Relaxed structures: Cs2NaFeF6

Films of Cs2NaFeF6 with (110) faces were cut to different thicknesses. Each has the bulk's composition, and bare surfaces. The in-plane lattice was held at the bulk's, and all atoms relaxed.

Cs2NaFeF6 (Fm-3m), spin-polarized, relaxed in PBEsol (GPAW):
{"group": "Fm-3m", "cell": {"a": 8.7}, "sites": [["Cs", "8c", 0.25, 0.25, 0.25], ["F", "24e", 0, 0, 0.2263], ["Fe", "4a", 0, 0, 0], ["Na", "4b", 0, 0, 0.5]]}

The (110) surface of Cs2NaFeF6 (Fm-3m), 6.1 Å film, spin-polarized, relaxed in PBEsol (GPAW):
20
Lattice="6.1521 0 0 0 8.7004 0 0 0 18.8421" pbc="T T F"
F 1.65 4.35 6.68
F 4.502 4.35 6.68
Cs 0 2.27 7.783
Cs 0 6.43 7.783
Fe 3.076 4.35 7.911
F 3.076 2.324 7.998
F 3.076 6.376 7.998
Na 3.076 0 8.141
F 1.347 0 9.431
F 4.805 0 9.431
F 1.729 4.35 9.411
F 4.423 4.35 9.411
Na 0 4.35 10.701
F 0 2.026 10.844
F 0 6.674 10.844
Fe 0 0 10.931
Cs 3.076 2.08 11.059
Cs 3.076 6.62 11.059
F 1.426 0 12.162
F 4.726 0 12.162

The (110) surface of Cs2NaFeF6 (Fm-3m), 9.2 Å film, spin-polarized, relaxed in PBEsol (GPAW):
30
Lattice="6.1521 0 0 0 8.7004 0 0 0 21.9114" pbc="T T F"
F 1.658 4.35 6.59
F 4.494 4.35 6.59
Cs 0 2.321 7.77
Fe 3.076 4.35 7.83
Cs 0 6.38 7.77
F 3.076 2.314 7.919
F 3.076 6.387 7.919
Na 3.076 0 8.191
F 1.675 4.35 9.292
F 4.477 4.35 9.292
F 1.36 0 9.537
F 4.792 0 9.537
Fe 0 0 10.956
F 0 1.959 10.956
Cs 3.076 2.261 10.956
Na 0 4.35 10.956
Cs 3.076 6.439 10.956
F 0 6.741 10.956
F 1.36 0 12.374
F 4.792 0 12.374
F 1.675 4.35 12.619
F 4.477 4.35 12.619
Na 3.076 0 13.72
F 3.076 2.314 13.993
F 3.076 6.387 13.993
Cs 0 2.321 14.141
Fe 3.076 4.35 14.082
Cs 0 6.38 14.141
F 1.658 4.35 15.322
F 4.494 4.35 15.322

The (110) surface of Cs2NaFeF6 (Fm-3m), 12.3 Å film, spin-polarized, relaxed in PBEsol (GPAW):
40
Lattice="6.1521 0 0 0 8.7004 0 0 0 24.9808" pbc="T T F"
F 1.661 4.35 6.615
F 4.491 4.35 6.615
Cs 0 2.32 7.774
Cs 0 6.381 7.774
F 3.076 2.317 7.944
Fe 3.076 4.35 7.86
F 3.076 6.384 7.944
Na 3.076 0 8.163
F 1.679 4.35 9.326
F 4.473 4.35 9.326
F 1.354 0 9.491
F 4.798 0 9.491
Fe 0 0 10.919
F 0 1.965 10.91
F 0 6.735 10.91
Cs 3.076 2.22 10.965
Na 0 4.35 10.955
Cs 3.076 6.481 10.965
F 1.401 0 12.294
F 4.751 0 12.294
F 1.675 4.35 12.687
F 4.477 4.35 12.687
Na 3.076 0 14.026
Cs 0 2.131 14.015
Cs 0 6.57 14.015
F 3.076 2.385 14.071
Fe 3.076 4.35 14.062
F 3.076 6.316 14.071
F 1.722 4.35 15.49
F 4.43 4.35 15.49
F 1.397 0 15.655
F 4.755 0 15.655
Na 0 4.35 16.818
F 0 2.033 17.037
F 0 6.667 17.037
Fe 0 0 17.121
Cs 3.076 2.03 17.207
Cs 3.076 6.67 17.207
F 1.415 0 18.366
F 4.737 0 18.366
